KMnPO4 (P-1)

The starting structure is Materials Project mp-555605.

Method
VASP relaxed the atoms and the lattice in PBE+U, with PBE PAW potentials (O, P, K_sv, Mn_pv), a 520 eV cutoff, Gaussian smearing of 0.05 eV, U = 3.9 eV on Mn d and 4×3×3 k-points along the computed cell's own vectors. r2SCAN was run once at that geometry, with no U, from the same starting spins. The spins are collinear and spin–orbit coupling is left out, so no moment has an orbital part. An atom's moment is the part within a sphere round it, so the atoms' moments needn't add up to the cell's. In a test, such moments on V to Ni lay typically 0.2 to 0.4 μB from measured ordered moments. In a test, a search of spin orders like the one below ended with antiparallel spins for three in four known antiferromagnets, and with parallel ones for seven in eight ferromagnets.

Computing times, on virtual CPUs of a shared Intel Xeon server
Method | k-points | Work | Runs | Total CPU time
PBE+U (VASP) | 4×3×3 | 1 cell of 28 atoms, relaxed | 6 | 4.8 h
r2SCAN (VASP) | 4×3×3 | 1 cell of 28 atoms, fixed geometry | 1 | 71 min
A total includes any relaxation, mostly from another method's geometry, and further runs for band edges, spin states, other properties or references, whose cells and meshes can differ.

The PBE+U formation energy is against the pure elements, each relaxed by the same method but with no U on Mn. It includes the fitted corrections of Wang et al. (2021) that the Materials Project uses: −0.687 eV for each O and −1.668 eV for each Mn. In a test on known compounds, such values lay typically 0.05 eV per atom from measured enthalpies, and over 0.18 in one case of ten. It doesn't show whether the crystal is stable against other compounds.

Results
Net spin moment of the 28-atom cell: PBE+U gives 0.00 μB, r2SCAN gives 0.00 μB
Formation energy: PBE+U gives −2.605 eV/atom
Volume: PBE+U gives 15.87 Å³ per atom

In PBE+U the state given has antiparallel spins that cancel, and a gap at the computed k-points. Its spins started with sizes of 5 μB on Mn. The crystal was first relaxed from a start with parallel spins, and two other patterns of signs were then tried at that geometry. The lower lay 3 meV per atom of Mn below the first state, so it was relaxed in its turn and is the one given. The first had parallel spins, with a net moment of 20.00 μB for this cell. So small a difference leaves the true order open. The relaxation kept the symmetry of the atoms and their starting spins. Any distortions of under 0.02 Å were then averaged out.

Structure
The crystal is triclinic (P-1). Its 28-atom cell in fractional coordinates:
a, b, c = 5.572, 8.766, 9.11 Å; α, β, γ = 88.08°, 89.17°, 87.54°
O 0.2302 0.9584 0.8355
O 0.7698 0.0416 0.1645
O 0.9997 0.2199 0.4891
O 0.0003 0.7801 0.5109
O 0.3595 0.6797 0.8009
O 0.6405 0.3203 0.1991
O 0.7336 0.5495 0.5257
O 0.2664 0.4505 0.4743
O 0.9751 0.7459 0.9418
O 0.0249 0.2541 0.0582
O 0.6212 0.21 0.9456
O 0.3788 0.79 0.0544
O 0.1691 0.3229 0.7231
O 0.8309 0.6772 0.2769
O 0.4482 0.1916 0.5352
O 0.5518 0.8084 0.4648
P 0.7629 0.2048 0.0927
P 0.2371 0.7952 0.9073
P 0.7826 0.7049 0.4425
P 0.2174 0.2951 0.5575
K 0.7621 0.9983 0.6792
K 0.2379 0.0017 0.3208
K 0.7815 0.4935 0.8221
K 0.2185 0.5065 0.1779
Mn 0.7347 0.8216 0.1018
Mn 0.6859 0.3413 0.423
Mn 0.2653 0.1784 0.8982
Mn 0.3141 0.6587 0.577

Spin moments in μB, in the same order of atoms:
PBE+U: −0.02 0.02 0.02 −0.02 −0.02 0.02 0.00 0.00 0.02 −0.02 −0.02 0.02 −0.02 0.02 0.02 −0.02 0.00 0.00 0.00 0.00 0.00 0.00 0.00 0.00 4.60 4.62 −4.60 −4.62
r2SCAN: −0.04 0.04 0.03 −0.03 −0.03 0.03 0.01 −0.01 0.03 −0.03 −0.03 0.03 −0.04 0.04 0.04 −0.04 0.00 0.00 0.00 0.00 0.00 0.00 0.00 0.00 4.51 4.54 −4.51 −4.54